Relaxed structures: SnO2

In SnO2, one Sn atom in 8 was replaced by Te or Ta. All runs used one cell of 24 atoms, in which the atoms and the lattice relaxed.

SnO2 (Pa-3), relaxed in r2SCAN (our DFT code):
{"group": "Pa-3", "cell": {"a": 5.101}, "sites": [["O", "8c", 0.1603, 0.6603, 0.8397], ["Sn", "4a", 0, 0, 0]]}

SnO2 (Pa-3), relaxed in r2SCAN+SOC (our DFT code):
{"group": "Pa-3", "cell": {"a": 5.1}, "sites": [["O", "8c", 0.1603, 0.6603, 0.8397], ["Sn", "4a", 0, 0, 0]]}

SnO2 (Pa-3), relaxed in SOGGA11-X (VASP):
{"group": "Pa-3", "cell": {"a": 5.099}, "sites": [["O", "8c", 0.1599, 0.6599, 0.8401], ["Sn", "4a", 0, 0, 0]]}

SnO2 (Pa-3), relaxed in vdW-DF-C09 (SIESTA):
{"group": "Pa-3", "cell": {"a": 5.173}, "sites": [["O", "8c", 0.16, 0.66, 0.84], ["Sn", "4a", 0, 0, 0]]}

Te substituting for Sn in SnO2 (Pa-3), 1 in 8, relaxed in r2SCAN (our DFT code):
{"group": "R-3", "cell": {"a": 7.299, "c": 17.661}, "sites": [["O", "6c", 0, 0, 0.1661], ["O", "6c", 0, 0, 0.3314], ["O", "18f", 0.0416, 0.2723, 0.4435], ["O", "18f", 0.0489, 0.4329, 0.6096], ["Sn", "3b", 0, 0, 0.5], ["Sn", "9d", 0, 0.5, 0.5], ["Sn", "9e", 0, 0.5, 0], ["Te", "3a", 0, 0, 0]]}

Te substituting for Sn in SnO2 (Pa-3), 1 in 8, relaxed in PBEsol (our DFT code):
{"group": "R-3", "cell": {"a": 7.312, "c": 17.699}, "sites": [["O", "6c", 0, 0, 0.1654], ["O", "6c", 0, 0, 0.3315], ["O", "18f", 0.0425, 0.2727, 0.4435], ["O", "18f", 0.0494, 0.4341, 0.6098], ["Sn", "3b", 0, 0, 0.5], ["Sn", "9d", 0, 0.5, 0.5], ["Sn", "9e", 0, 0.5, 0], ["Te", "3a", 0, 0, 0]]}

Te substituting for Sn in SnO2 (Pa-3), 1 in 8, relaxed in r2SCAN+SOC (our DFT code):
{"group": "R-3", "cell": {"a": 7.299, "c": 17.661}, "sites": [["O", "6c", 0, 0, 0.1662], ["O", "6c", 0, 0, 0.3314], ["O", "18f", 0.0416, 0.2723, 0.4435], ["O", "18f", 0.0488, 0.4328, 0.6095], ["Sn", "3b", 0, 0, 0.5], ["Sn", "9d", 0, 0.5, 0.5], ["Sn", "9e", 0, 0.5, 0], ["Te", "3a", 0, 0, 0]]}

Te substituting for Sn in SnO2 (Pa-3), 1 in 8, relaxed in SOGGA11-X (VASP):
{"group": "R-3", "cell": {"a": 7.292, "c": 17.649}, "sites": [["O", "6c", 0, 0, 0.1664], ["O", "6c", 0, 0, 0.3311], ["O", "18f", 0.0416, 0.2722, 0.4435], ["O", "18f", 0.0498, 0.2833, 0.9429], ["Sn", "3b", 0, 0, 0.5], ["Sn", "9d", 0, 0.5, 0.5], ["Sn", "9e", 0, 0.5, 0], ["Te", "3a", 0, 0, 0]]}

Te substituting for Sn in SnO2 (Pa-3), 1 in 8, relaxed in HSE06 (VASP):
{"group": "R-3", "cell": {"a": 7.282, "c": 17.622}, "sites": [["O", "6c", 0, 0, 0.1661], ["O", "6c", 0, 0, 0.3314], ["O", "18f", 0.0423, 0.2725, 0.4435], ["O", "18f", 0.0498, 0.4337, 0.6097], ["Sn", "3b", 0, 0, 0.5], ["Sn", "9d", 0, 0.5, 0.5], ["Sn", "9e", 0, 0.5, 0], ["Te", "3a", 0, 0, 0]]}

Ta substituting for Sn in SnO2 (Pa-3), 1 in 8, relaxed in r2SCAN (our DFT code):
{"group": "R-3", "cell": {"a": 7.211, "c": 17.919}, "sites": [["O", "6c", 0, 0, 0.1724], ["O", "6c", 0, 0, 0.3293], ["O", "18f", 0.0422, 0.2608, 0.9438], ["O", "18f", 0.051, 0.2757, 0.4435], ["Sn", "3b", 0, 0, 0.5], ["Sn", "9d", 0, 0.5, 0.5], ["Sn", "9e", 0, 0.5, 0], ["Ta", "3a", 0, 0, 0]]}

Ta substituting for Sn in SnO2 (Pa-3), 1 in 8, relaxed in PBEsol (our DFT code):
{"group": "R-3", "cell": {"a": 7.222, "c": 17.966}, "sites": [["O", "6c", 0, 0, 0.1725], ["O", "6c", 0, 0, 0.3294], ["O", "18f", 0.0419, 0.2595, 0.9438], ["O", "18f", 0.0522, 0.2762, 0.4435], ["Sn", "3b", 0, 0, 0.5], ["Sn", "9d", 0, 0.5, 0.5], ["Sn", "9e", 0, 0.5, 0], ["Ta", "3a", 0, 0, 0]]}

Ta substituting for Sn in SnO2 (Pa-3), 1 in 8, relaxed in r2SCAN+SOC (our DFT code):
{"group": "R-3", "cell": {"a": 7.21, "c": 17.915}, "sites": [["O", "6c", 0, 0, 0.1724], ["O", "6c", 0, 0, 0.3293], ["O", "18f", 0.0423, 0.2609, 0.9438], ["O", "18f", 0.051, 0.2756, 0.4435], ["Sn", "3b", 0, 0, 0.5], ["Sn", "9d", 0, 0.5, 0.5], ["Sn", "9e", 0, 0.5, 0], ["Ta", "3a", 0, 0, 0]]}

Ta substituting for Sn in SnO2 (Pa-3), 1 in 8, relaxed in vdW-DF-C09 (SIESTA):
{"group": "R-3", "cell": {"a": 7.294, "c": 18.181}, "sites": [["O", "6c", 0, 0, 0.1743], ["O", "6c", 0, 0, 0.3292], ["O", "18f", 0.0396, 0.2556, 0.9439], ["O", "18f", 0.0535, 0.2765, 0.4435], ["Sn", "3b", 0, 0, 0.5], ["Sn", "9d", 0, 0.5, 0.5], ["Sn", "9e", 0, 0.5, 0], ["Ta", "3a", 0, 0, 0]]}
